Orthorhombic TeSnO4 from first principles

This crystal was modelled from TeGeO4 (Cmmm; itself made from GeO2 by substitution) by replacing Ge by Sn.

Method
PBEsol: plane-wave DFT (Quantum ESPRESSO), gave the structure
PBE0: hybrid DFT (PySCF), at the PBEsol geometry
SevenNet-l3i5: machine-learned potential, relaxed for itself

Computing times, on virtual CPUs of a shared server
Method | k-points | One run
PBEsol (Quantum ESPRESSO) | 6×6×9 | 2.7 min on 4 CPUs
r2SCAN+rVV10 (VASP) | 6×6×9 | not given
PBE0 (PySCF) | 3×3×5 | not given
SevenNet-l3i5 | n/a | under 1 s on 1 CPU
One run is the wall time to compute the 6-atom cell from scratch, at fixed geometry with those k-points, plus any analysis of its bands, orbitals and charges, which differs between methods.

A machine-learned potential finds that this structure, once disturbed, distorts and gains at least 38 meV per atom. The PBE0 k-mesh misses a band edge, which was reached by a step of 0.41 eV along the PBEsol bands. Spin-orbit coupling is left out of the properties listed below, though the crystal holds Te.

Properties
Method | Band gap (eV) | Formation energy (eV/atom) | Volume per atom (Å³) | Bulk modulus (GPa)
PBEsol | 0.60 | −1.228 | 13.40 | n/a
PBE0 | 2.14 | n/a | n/a | n/a
SevenNet-l3i5 | n/a | −1.211 | 13.70 | 156

In PBEsol the gap is indirect; the valence edge is mainly O p and Te s.

Stability
At 0 K, SevenNet-l3i5 finds it unstable, with imaginary vibration at the zone centre (down to 116i cm⁻¹).

Structure
{"space_group": "Cmmm (No. 65)", "abc_angstrom": [6.967, 6.982, 3.307], "angles": [90, 90, 90], "sites": [["O", "4g", 0.2973, 0, 0], ["O", "4j", 0, 0.187, 0.5], ["Sn", "2a", 0, 0, 0], ["Te", "2c", 0, 0.5, 0.5]]}

Sn has 6 O at 2.07 to 2.11 Å; Te has 6 O at 2.17 to 2.19 Å.